Relaxed structures: Ag2Sn

In Ag2Sn, one Sn atom in 12 was replaced by Si or As. All runs used one cell of 36 atoms, in which the atoms and the lattice relaxed.

Ag2Sn (C2/m), relaxed in r2SCAN:
{"group": "C2/m", "cell": {"a": 9.77, "b": 4.247, "c": 6.004, "beta": 107.43}, "sites": [["Ag", "2a", 0, 0, 0], ["Ag", "2c", 0, 0, 0.5], ["Ag", "4i", 0.1721, 0.5, 0.8328], ["Sn", "4i", 0.153, 0.5, 0.3131]]}

Ag2Sn (C2/m), relaxed in PBEsol:
{"group": "C2/m", "cell": {"a": 9.614, "b": 4.207, "c": 5.93, "beta": 107.05}, "sites": [["Ag", "2a", 0, 0, 0], ["Ag", "2c", 0, 0, 0.5], ["Ag", "4i", 0.1733, 0.5, 0.8314], ["Sn", "4i", 0.1514, 0.5, 0.3116]]}

Ag2Sn (C2/m), relaxed in r2SCAN+D3(BJ)-ATM:
{"group": "C2/m", "cell": {"a": 9.701, "b": 4.226, "c": 5.981, "beta": 107.47}, "sites": [["Ag", "2a", 0, 0, 0], ["Ag", "2c", 0, 0, 0.5], ["Ag", "4i", 0.172, 0.5, 0.8325], ["Sn", "4i", 0.1536, 0.5, 0.3134]]}

Si substituting for Sn in Ag2Sn (C2/m), 1 in 12, relaxed in r2SCAN:
36
Lattice="2.9325 6.3365 5.796 2.9325 -6.3365 5.796 9.7252 0 0.2668" pbc="T T T"
Ag 2.853 0 1.013
Sn 5.762 0 1.947
Ag 3.774 -2.002 2.964
Ag 3.774 2.002 2.964
Ag 8.736 0 3.065
Sn 2.047 -4.212 3.988
Sn 2.047 4.212 3.988
Sn 6.91 -2.114 4.115
Sn 6.91 2.114 4.115
Si 2.15 0 4.177
Ag 4.919 -4.2 4.874
Ag 4.865 0 4.862
Ag 4.919 4.2 4.874
Ag 9.86 -1.955 4.988
Ag 9.86 1.955 4.988
Ag 7.794 -4.225 5.927
Ag 7.758 0 5.933
Ag 7.794 4.225 5.927
Ag 12.652 -2.083 6.055
Ag 12.652 2.083 6.055
Ag 5.789 -2.127 6.831
Ag 5.789 2.127 6.831
Ag 10.655 -4.177 6.945
Ag 10.655 4.177 6.945
Ag 10.701 0 6.954
Sn 8.669 -2.129 7.737
Sn 8.669 2.129 7.737
Sn 13.567 -4.28 7.901
Sn 13.573 0 7.896
Sn 13.567 4.28 7.901
Ag 6.833 0 8.77
Ag 11.739 -2.142 8.917
Ag 11.739 2.142 8.917
Sn 9.857 0 9.872
Ag 12.726 0 10.833
Ag 5.861 0 11.585

Si substituting for Sn in Ag2Sn (C2/m), 1 in 12, relaxed in PBEsol:
36
Lattice="2.8993 6.275 5.7402 2.8993 -6.275 5.7402 9.5779 0 0.283" pbc="T T T"
Ag 2.806 0 1.04
Sn 5.669 0 1.927
Ag 3.739 -1.996 2.944
Ag 3.739 1.996 2.944
Ag 8.618 0 3.065
Sn 2.036 -4.174 3.956
Sn 2.036 4.174 3.956
Sn 6.825 -2.092 4.094
Si 2.128 0 4.099
Sn 6.825 2.092 4.094
Ag 4.867 -4.166 4.837
Ag 4.812 0 4.815
Ag 4.867 4.166 4.837
Ag 9.728 -1.957 4.951
Ag 9.728 1.957 4.951
Ag 7.689 -4.183 5.878
Ag 7.656 0 5.888
Ag 7.689 4.183 5.878
Ag 12.469 -2.06 6.009
Ag 12.469 2.06 6.009
Ag 5.699 -2.102 6.776
Ag 5.699 2.102 6.776
Ag 10.501 -4.145 6.901
Ag 10.533 0 6.891
Ag 10.501 4.145 6.901
Sn 8.539 -2.109 7.664
Sn 8.539 2.109 7.664
Sn 13.365 -4.235 7.842
Sn 13.36 0 7.828
Sn 13.365 4.235 7.842
Ag 6.75 0 8.69
Ag 11.564 -2.115 8.832
Ag 11.564 2.115 8.832
Sn 9.732 0 9.806
Ag 12.564 0 10.731
Ag 15.372 0 11.759

Si substituting for Sn in Ag2Sn (C2/m), 1 in 12, relaxed in r2SCAN+D3(BJ)-ATM:
36
Lattice="2.9043 6.3042 5.7657 2.9043 -6.3042 5.7657 9.6603 0 0.251" pbc="T T T"
Ag 2.84 0 1.016
Sn 5.726 0 1.932
Ag 3.76 -2.003 2.948
Ag 3.76 2.003 2.948
Ag 8.68 0 3.046
Sn 2.023 -4.192 3.965
Sn 2.023 4.192 3.965
Sn 6.851 -2.103 4.084
Si 2.112 0 4.125
Sn 6.851 2.103 4.084
Ag 4.876 -4.181 4.849
Ag 4.821 0 4.833
Ag 4.876 4.181 4.849
Ag 9.779 -1.961 4.953
Ag 9.779 1.961 4.953
Ag 7.735 -4.202 5.887
Ag 7.698 0 5.895
Ag 7.735 4.202 5.887
Ag 12.556 -2.071 6.005
Ag 12.556 2.071 6.005
Ag 5.74 -2.115 6.793
Ag 5.74 2.115 6.793
Ag 10.58 -4.161 6.902
Ag 10.618 0 6.9
Ag 10.58 4.161 6.902
Sn 8.606 -2.117 7.692
Sn 8.606 2.117 7.692
Sn 13.47 0 7.842
Sn 13.472 -4.258 7.853
Sn 13.472 4.258 7.853
Ag 6.772 0 8.718
Ag 11.643 -2.129 8.853
Ag 11.643 2.129 8.853
Sn 9.768 0 9.814
Ag 12.621 0 10.763
Ag 5.806 0 11.527

As substituting for Sn in Ag2Sn (C2/m), 1 in 12, relaxed in r2SCAN:
36
Lattice="2.9718 6.3581 5.773 2.9718 -6.3581 5.773 9.8024 0 0.2927" pbc="T T T"
Ag 0.015 0 0.019
Ag 2.85 0 1.033
Sn 5.777 0 1.954
Ag 3.866 -2.083 2.927
Ag 3.866 2.083 2.927
Ag 8.864 0 3.09
Sn 2.088 -4.227 3.98
Sn 2.088 4.227 3.98
Sn 6.999 -2.111 4.098
As 2.216 0 4.143
Sn 6.999 2.111 4.098
Ag 4.988 -4.211 4.866
Ag 4.964 0 4.856
Ag 4.988 4.211 4.866
Ag 9.902 -2.071 5.006
Ag 9.902 2.071 5.006
Ag 2.971 -2.104 5.773
Ag 2.971 2.104 5.773
Ag 7.865 -4.247 5.911
Ag 7.861 0 5.912
Ag 7.865 4.247 5.911
Ag 5.854 -2.113 6.79
Ag 5.854 2.113 6.79
Ag 10.766 0 6.941
Ag 10.745 -4.211 6.952
Ag 10.745 4.211 6.952
Sn 8.743 -2.131 7.721
Sn 8.743 2.131 7.721
Sn 13.67 -4.229 7.881
Sn 13.697 0 7.921
Sn 13.67 4.229 7.881
Ag 6.913 0 8.747
Ag 11.814 -2.12 8.884
Ag 11.814 2.12 8.884
Sn 9.956 0 9.859
Ag 12.867 0 10.83

As substituting for Sn in Ag2Sn (C2/m), 1 in 12, relaxed in PBEsol:
36
Lattice="2.915 6.3072 5.7196 2.915 -6.3072 5.7196 9.6111 0 0.292" pbc="T T T"
Ag 0.011 0 0.016
Ag 2.805 0 1.041
Sn 5.663 0 1.922
Ag 3.811 -2.071 2.917
Ag 3.811 2.071 2.917
Ag 8.683 0 3.074
Sn 2.062 -4.2 3.951
As 2.13 0 4.038
Sn 2.062 4.2 3.951
Sn 6.863 -2.096 4.078
Sn 6.863 2.096 4.078
Ag 4.907 -4.181 4.828
Ag 4.86 0 4.801
Ag 4.907 4.181 4.828
Ag 9.722 -2.065 4.96
Ag 9.722 2.065 4.96
Ag 7.721 -4.207 5.858
Ag 7.699 0 5.862
Ag 7.721 4.207 5.858
Ag 12.517 -2.08 6
Ag 12.517 2.08 6
Ag 5.723 -2.093 6.745
Ag 5.723 2.093 6.745
Ag 10.535 -4.184 6.901
Ag 10.548 0 6.869
Ag 10.535 4.184 6.901
Sn 8.57 -2.109 7.642
Sn 8.57 2.109 7.642
Sn 13.407 -4.211 7.813
Sn 13.401 0 7.821
Sn 13.407 4.211 7.813
Ag 6.785 0 8.667
Ag 11.583 -2.109 8.795
Ag 11.583 2.109 8.795
Sn 9.775 0 9.787
Ag 12.63 0 10.711

As substituting for Sn in Ag2Sn (C2/m), 1 in 12, relaxed in r2SCAN+D3(BJ)-ATM:
36
Lattice="2.9385 6.3239 5.746 2.9385 -6.3239 5.746 9.7303 0 0.2719" pbc="T T T"
Ag 0.015 0 0.019
Ag 2.835 0 1.029
Sn 5.739 0 1.938
Ag 3.841 -2.076 2.915
Ag 3.841 2.076 2.915
Ag 8.792 0 3.062
Sn 2.059 -4.207 3.958
Sn 2.059 4.207 3.958
Sn 6.928 -2.099 4.068
As 2.168 0 4.101
Sn 6.928 2.099 4.068
Ag 4.94 -4.188 4.841
Ag 4.911 0 4.829
Ag 4.94 4.188 4.841
Ag 9.816 -2.064 4.967
Ag 9.816 2.064 4.967
Ag 7.796 -4.222 5.874
Ag 7.794 0 5.875
Ag 7.796 4.222 5.874
Ag 12.666 -2.091 6.016
Ag 12.666 2.091 6.016
Ag 5.8 -2.099 6.758
Ag 5.8 2.099 6.758
Ag 10.658 -4.193 6.905
Ag 10.675 0 6.894
Ag 10.658 4.193 6.905
Sn 8.676 -2.119 7.678
Sn 8.676 2.119 7.678
Sn 13.563 -4.209 7.83
Sn 13.563 4.209 7.83
Sn 13.581 0 7.863
Ag 6.848 0 8.701
Ag 11.707 -2.111 8.825
Ag 11.707 2.111 8.825
Sn 9.855 0 9.803
Ag 12.746 0 10.758
